Rb4AuCl3 (Cmmm)

Rb4AuCl3 was modelled from Rb4AuBr3 (Cmmm) by replacing Br by Cl.

Structure relaxed by r2SCAN in our DFT code. Also run on that structure: TASK (VASP). Relaxed separately: PBEsol (our DFT code) and the machine-learned potential MACE-MPA-0.

Computing times, on virtual CPUs of a shared AMD EPYC server
Method | k-points | One run
r2SCAN (our DFT code) | 3×3×5 | 32 s on 1 CPU
PBEsol (our DFT code) | 3×3×5 | 19 s on 1 CPU
TPSS (Quantum ESPRESSO) | 3×3×5 | not given
TASK (VASP) | 3×3×5 | not given
r2SCAN0 (VASP) | 2×2×3 | not given
HSE06 (our DFT code) | 2×2×3 | 44 s on 1 CPU
MACE-MPA-0 | n/a | under 1 s on 1 CPU
One run is the wall time to compute the 8-atom cell from scratch, at fixed geometry with those k-points, plus any analysis of its bands, orbitals and charges, which differs between methods.

TASK is a meta-GGA for band gaps, whose exchange depends strongly on the kinetic energy density, with LDA correlation.

Property | Method and value
Band gap (eV) | r2SCAN gives 3.75, PBEsol gives 3.42, TASK gives 5.40
Formation energy (eV/atom) | r2SCAN gives −1.728, PBEsol gives −1.497, MACE-MPA-0 gives −1.601
Volume per atom (Å³) | r2SCAN gives 37.62, PBEsol gives 36.37, MACE-MPA-0 gives 38.57
Mean static permittivity | r2SCAN gives 5.2, PBEsol gives 5.8
Bulk modulus (GPa) | PBEsol gives 15, MACE-MPA-0 gives 15
Harmonic-mean electron mass (m_e) | TASK gives 1.031
Mean electronic permittivity | r2SCAN gives 2.56, PBEsol gives 2.73
Shear modulus (GPa) | PBEsol gives 7, MACE-MPA-0 gives 8
Debye temperature from elasticity (K) | PBEsol gives 142, MACE-MPA-0 gives 148
Highest TO phonon at Γ (cm⁻¹) | r2SCAN gives 134, PBEsol gives 131, MACE-MPA-0 gives 125

In r2SCAN the gap is direct; the valence edge is mainly Au s; the conduction edge is mainly Rb s and Au p.

At 0 K, r2SCAN finds no imaginary vibration at the zone centre.

The crystal is orthorhombic (Cmmm). Its primitive cell in extended XYZ format, in Å:
8
Lattice="4.7565 -6.7027 0 4.7565 6.7027 0 0 0 4.7198" pbc="T T T"
Cl 0 0 2.36
Cl 2.378 3.351 0
Cl 2.378 -3.351 0
Rb 2.286 0 0
Rb 7.227 0 0
Rb 4.756 -3.41 2.36
Rb 4.756 3.41 2.36
Au 4.756 0 2.36